Relaxed structures: ZrO2

Shear strain was applied to ZrO2 between [001] and [010]. The strain is the decrease of the right angle between them, in hundredths of a radian. Only the atoms relaxed in the strained cells.

ZrO2 (Pca21), relaxed in BLYP (SIESTA):
{"group": "Pca2_1", "cell": {"a": 5.402, "b": 5.162, "c": 5.195}, "sites": [["O", "4a", 0.1395, 0.4406, 0.3501], ["O", "4a", 0.2188, 0.9693, 0.7546], ["Zr", "4a", 0.0289, 0.2364, 0.0042]]}

ZrO2 (Pca21), +1.2% shear strain between [001] and [010], relaxed in r2SCAN (our DFT code):
{"group": "Pc", "cell": {"a": 5.073, "b": 5.287, "c": 5.098, "beta": 90.69}, "sites": [["O", "2a", 0.0366, 0.4796, 0.2492], ["O", "2a", 0.4326, 0.1162, 0.1426], ["O", "2a", 0.5681, 0.3846, 0.641], ["O", "2a", 0.9639, 0.0209, 0.7489], ["Zr", "2a", 0.2329, 0.219, 0.5008], ["Zr", "2a", 0.7658, 0.28, 0.9997]]}

ZrO2 (Pca21), +1.2% shear strain between [001] and [010], relaxed in PBEsol (our DFT code):
{"group": "Pc", "cell": {"a": 5.05, "b": 5.257, "c": 5.071, "beta": 90.69}, "sites": [["O", "2a", 0.0385, 0.4823, 0.2492], ["O", "2a", 0.4303, 0.1176, 0.1412], ["O", "2a", 0.5704, 0.3833, 0.6395], ["O", "2a", 0.9621, 0.0182, 0.7488], ["Zr", "2a", 0.2321, 0.2182, 0.5024], ["Zr", "2a", 0.7666, 0.2809, 0.0011]]}

ZrO2 (Pca21), +1.2% shear strain between [001] and [010], relaxed in BLYP (SIESTA):
{"group": "Pc", "cell": {"a": 5.162, "b": 5.404, "c": 5.196, "beta": 90.69}, "sites": [["O", "2a", 0.0309, 0.4687, 0.2451], ["O", "2a", 0.4413, 0.1107, 0.1511], ["O", "2a", 0.5596, 0.3899, 0.6493], ["O", "2a", 0.9698, 0.0316, 0.7453], ["Zr", "2a", 0.2357, 0.2205, 0.496], ["Zr", "2a", 0.7628, 0.2781, 0.9953]]}

ZrO2 (Pca21), +2.4% shear strain between [001] and [010], relaxed in r2SCAN (our DFT code):
{"group": "Pc", "cell": {"a": 5.073, "b": 5.287, "c": 5.099, "beta": 91.38}, "sites": [["O", "2a", 0.0369, 0.4797, 0.2491], ["O", "2a", 0.4332, 0.1164, 0.1436], ["O", "2a", 0.5682, 0.3853, 0.6404], ["O", "2a", 0.9642, 0.0212, 0.7485], ["Zr", "2a", 0.2323, 0.2185, 0.5014], ["Zr", "2a", 0.7651, 0.2795, 0.9992]]}

ZrO2 (Pca21), +2.4% shear strain between [001] and [010], relaxed in PBEsol (our DFT code):
{"group": "Pc", "cell": {"a": 5.051, "b": 5.257, "c": 5.071, "beta": 91.38}, "sites": [["O", "2a", 0.0388, 0.4825, 0.2492], ["O", "2a", 0.4309, 0.1178, 0.1422], ["O", "2a", 0.5706, 0.384, 0.6387], ["O", "2a", 0.9624, 0.0186, 0.7486], ["Zr", "2a", 0.2315, 0.2177, 0.503], ["Zr", "2a", 0.7659, 0.2804, 0.0005]]}

ZrO2 (Pca21), +2.4% shear strain between [001] and [010], relaxed in BLYP (SIESTA):
{"group": "Pc", "cell": {"a": 5.162, "b": 5.404, "c": 5.196, "beta": 91.38}, "sites": [["O", "2a", 0.0312, 0.4687, 0.2449], ["O", "2a", 0.4418, 0.1108, 0.1522], ["O", "2a", 0.5598, 0.3905, 0.6485], ["O", "2a", 0.9701, 0.0319, 0.7451], ["Zr", "2a", 0.235, 0.2199, 0.4963], ["Zr", "2a", 0.762, 0.2774, 0.9952]]}

ZrO2 (Pca21), +3.6% shear strain between [001] and [010], relaxed in r2SCAN (our DFT code):
{"group": "Pc", "cell": {"a": 5.074, "b": 5.287, "c": 5.099, "beta": 92.06}, "sites": [["O", "2a", 0.0373, 0.4798, 0.249], ["O", "2a", 0.4338, 0.1164, 0.1445], ["O", "2a", 0.5683, 0.386, 0.6398], ["O", "2a", 0.9645, 0.0216, 0.7482], ["Zr", "2a", 0.2317, 0.218, 0.502], ["Zr", "2a", 0.7644, 0.2789, 0.9987]]}

ZrO2 (Pca21), +3.6% shear strain between [001] and [010], relaxed in PBEsol (our DFT code):
{"group": "Pc", "cell": {"a": 5.051, "b": 5.257, "c": 5.071, "beta": 92.06}, "sites": [["O", "2a", 0.0392, 0.4827, 0.2492], ["O", "2a", 0.4314, 0.1179, 0.1431], ["O", "2a", 0.5707, 0.3847, 0.6379], ["O", "2a", 0.9626, 0.0189, 0.7483], ["Zr", "2a", 0.2309, 0.2173, 0.5038], ["Zr", "2a", 0.7652, 0.2798, 0]]}

ZrO2 (Pca21), +3.6% shear strain between [001] and [010], relaxed in BLYP (SIESTA):
{"group": "Pc", "cell": {"a": 5.162, "b": 5.404, "c": 5.197, "beta": 92.06}, "sites": [["O", "2a", 0.0317, 0.4687, 0.2444], ["O", "2a", 0.4426, 0.1106, 0.1534], ["O", "2a", 0.5599, 0.3912, 0.6479], ["O", "2a", 0.9704, 0.0322, 0.745], ["Zr", "2a", 0.2342, 0.2193, 0.4967], ["Zr", "2a", 0.7612, 0.2766, 0.9949]]}
